Relaxed structures: LaAg

Films of LaAg with (110) faces were cut to different thicknesses. Each has the bulk's composition, and bare surfaces. The in-plane lattice was held at the bulk's, and all atoms relaxed.

The (110) surface of LaAg (Pm-3m), 8.0 Å film, relaxed in r2SCAN:
6
Lattice="3.8157 0 0 0 5.3962 0 0 0 18.3068" pbc="T T F"
La 0 2.698 6.468
Ag 1.908 0 6.672
La 0 0 9.153
Ag 1.908 2.698 9.153
Ag 1.908 0 11.635
La 0 2.698 11.839

The (110) surface of LaAg (Pm-3m), 8.0 Å film, relaxed in PBEsol:
6
Lattice="3.7526 0 0 0 5.307 0 0 0 18.3068" pbc="T T F"
La 0 2.654 6.493
Ag 1.876 0 6.704
La 0 0 9.153
Ag 1.876 2.654 9.153
Ag 1.876 0 11.603
La 0 2.654 11.814

The (110) surface of LaAg (Pm-3m), 8.0 Å film, relaxed in r2SCAN+SOC:
6
Lattice="3.8149 0 0 0 5.3951 0 0 0 18.3068" pbc="T T F"
La 0 2.698 6.467
Ag 1.907 0 6.673
La 0 0 9.153
Ag 1.907 2.698 9.153
Ag 1.907 0 11.634
La 0 2.698 11.84

The (110) surface of LaAg (Pm-3m), 10.6 Å film, relaxed in r2SCAN:
8
Lattice="3.8157 0 0 0 5.3962 0 0 0 20.9602" pbc="T T F"
La 0 2.698 6.356
Ag 1.908 0 6.799
Ag 1.908 2.698 8.838
La 0 0 9.307
La 0 2.698 11.653
Ag 1.908 0 12.122
Ag 1.908 2.698 14.161
La 0 0 14.604

The (110) surface of LaAg (Pm-3m), 10.6 Å film, relaxed in PBEsol:
8
Lattice="3.7526 0 0 0 5.307 0 0 0 20.9602" pbc="T T F"
La 0 2.654 6.404
Ag 1.876 0 6.893
Ag 1.876 2.654 8.832
La 0 0 9.379
La 0 2.654 11.581
Ag 1.876 0 12.128
Ag 1.876 2.654 14.067
La 0 0 14.556

The (110) surface of LaAg (Pm-3m), 10.6 Å film, relaxed in r2SCAN+SOC:
8
Lattice="3.8149 0 0 0 5.3951 0 0 0 20.9602" pbc="T T F"
La 0 2.698 6.357
Ag 1.907 0 6.799
Ag 1.907 2.698 8.838
La 0 0 9.306
La 0 2.698 11.654
Ag 1.907 0 12.123
Ag 1.907 2.698 14.161
La 0 0 14.603

The (110) surface of LaAg (Pm-3m), 13.3 Å film, relaxed in r2SCAN:
10
Lattice="3.8157 0 0 0 5.3962 0 0 0 23.6136" pbc="T T F"
La 0 2.698 6.367
Ag 1.908 0 6.695
Ag 1.908 2.698 8.941
La 0 0 9.203
Ag 1.908 0 11.807
La 0 2.698 11.807
La 0 0 14.411
Ag 1.908 2.698 14.672
Ag 1.908 0 16.918
La 0 2.698 17.247

The (110) surface of LaAg (Pm-3m), 13.3 Å film, relaxed in PBEsol:
10
Lattice="3.7526 0 0 0 5.307 0 0 0 23.6136" pbc="T T F"
La 0 2.654 6.424
Ag 1.876 0 6.786
Ag 1.876 2.654 8.961
La 0 0 9.263
Ag 1.876 0 11.807
La 0 2.654 11.807
La 0 0 14.351
Ag 1.876 2.654 14.653
Ag 1.876 0 16.828
La 0 2.654 17.19

The (110) surface of LaAg (Pm-3m), 13.3 Å film, relaxed in r2SCAN+SOC:
10
Lattice="3.8149 0 0 0 5.3951 0 0 0 23.6136" pbc="T T F"
La 0 2.698 6.367
Ag 1.907 0 6.698
Ag 1.907 2.698 8.938
La 0 0 9.203
Ag 1.907 0 11.807
La 0 2.698 11.807
La 0 0 14.411
Ag 1.907 2.698 14.675
Ag 1.907 0 16.915
La 0 2.698 17.247

The (110) surface of LaAg (Pm-3m), 15.9 Å film, relaxed in r2SCAN:
12
Lattice="3.8157 0 0 0 5.3962 0 0 0 26.267" pbc="T T F"
La 0 2.698 6.322
Ag 1.908 0 6.717
Ag 1.908 2.698 8.821
La 0 0 9.223
La 0 2.698 11.677
Ag 1.908 0 11.994
Ag 1.908 2.698 14.273
La 0 0 14.59
La 0 2.698 17.044
Ag 1.908 0 17.446
Ag 1.908 2.698 19.55
La 0 0 19.945

The (110) surface of LaAg (Pm-3m), 15.9 Å film, relaxed in PBEsol:
12
Lattice="3.7526 0 0 0 5.307 0 0 0 26.267" pbc="T T F"
La 0 2.654 6.409
Ag 1.876 0 6.862
Ag 1.876 2.654 8.847
La 0 0 9.347
La 0 2.654 11.645
Ag 1.876 0 12.075
Ag 1.876 2.654 14.192
La 0 0 14.622
La 0 2.654 16.92
Ag 1.876 0 17.42
Ag 1.876 2.654 19.405
La 0 0 19.858

The (110) surface of LaAg (Pm-3m), 15.9 Å film, relaxed in r2SCAN+SOC:
12
Lattice="3.8149 0 0 0 5.3951 0 0 0 26.267" pbc="T T F"
La 0 2.698 6.321
Ag 1.907 0 6.72
Ag 1.907 2.698 8.819
La 0 0 9.224
La 0 2.698 11.678
Ag 1.907 0 11.994
Ag 1.907 2.698 14.273
La 0 0 14.589
La 0 2.698 17.043
Ag 1.907 0 17.448
Ag 1.907 2.698 19.547
La 0 0 19.946
